Relaxed structures: Mo2AsS2

Films of Mo2AsS2 were cut with (010) or (110) faces. Each has the bulk's composition, and bare surfaces. Indices refer to the conventional cell of the ordered crystal (P21/m). The in-plane lattice was held at the bulk's, and all atoms relaxed.

The (110) surface of Mo2AsS2 (P21/m), 11.2 Å film, relaxed in r2SCAN:
40
Lattice="8.7633 0.0408 0 -1.4908 6.9291 0 0 0 23.8359" pbc="T T F"
Mo 3.351 4.863 6.684
S 5.076 3.496 6.808
As 5.822 0.042 6.897
Mo 0.996 1.051 7.043
S -1.241 5.929 7.253
S 8.191 2.627 7.633
As 3.054 1.134 8.217
S 1.86 4.574 8.398
Mo 7.78 0.572 8.792
Mo 3.997 3.577 8.961
Mo 3.263 6.267 9.252
Mo 0.901 2.435 9.517
As 5.762 1.758 9.776
S 5.382 5.31 9.765
S -0.552 4.006 10.492
S 0.533 0.371 10.552
As 3.018 2.612 11.145
S 1.935 6.057 11.203
Mo 7.807 1.98 11.549
Mo 4.018 5.049 11.702
Mo 4.773 0.832 12.134
Mo 0.984 3.902 12.286
S 5.365 6.753 12.633
As 5.773 3.269 12.691
S 0.58 1.834 13.344
S -0.505 5.47 13.284
S 3.409 0.571 14.071
As 3.029 4.123 14.06
Mo 7.89 3.446 14.319
Mo 4.037 6.543 14.584
Mo 4.794 2.304 14.875
Mo 1.011 5.309 15.043
S 6.931 1.307 15.438
As 5.737 4.748 15.619
S 0.6 3.254 16.203
S -0.222 6.841 16.583
Mo -0.968 4.789 16.793
As 2.969 5.839 16.938
S 3.715 2.385 17.028
Mo 5.44 1.018 17.152

The (110) surface of Mo2AsS2 (P21/m), 11.2 Å film, relaxed in PBEsol:
40
Lattice="8.5561 0.0001 0 -1.4876 6.8923 0 0 0 23.8359" pbc="T T F"
Mo 3.245 4.863 6.713
As 5.67 0.111 6.939
S 5.003 3.551 6.88
Mo 0.98 1.072 7.05
S -1.179 5.908 7.385
S 7.979 2.594 7.681
As 3.044 1.136 8.213
S 1.757 4.577 8.421
Mo 7.578 0.549 8.823
Mo 3.873 3.564 8.972
Mo 3.164 6.244 9.285
Mo 0.901 2.455 9.541
As 5.599 1.772 9.802
S 5.265 5.272 9.797
S -0.584 3.986 10.498
S 0.564 0.382 10.567
As 2.955 2.566 11.171
S 1.82 6.019 11.204
Mo 7.602 1.914 11.556
Mo 3.894 4.995 11.703
Mo 4.662 0.809 12.133
Mo 0.955 3.889 12.28
S 5.249 6.677 12.632
As 5.602 3.237 12.665
S 0.584 1.817 13.338
S -0.563 5.421 13.269
S 3.292 0.531 14.039
As 2.958 4.032 14.034
Mo 7.655 3.348 14.295
Mo 3.905 6.452 14.55
Mo 4.683 2.24 14.864
Mo 0.978 5.254 15.013
S 6.799 1.227 15.415
As 5.512 4.668 15.623
S 0.577 3.209 16.154
S -0.308 6.787 16.451
Mo -0.979 4.731 16.785
As 2.886 5.693 16.897
S 3.553 2.252 16.956
Mo 5.312 0.94 17.123
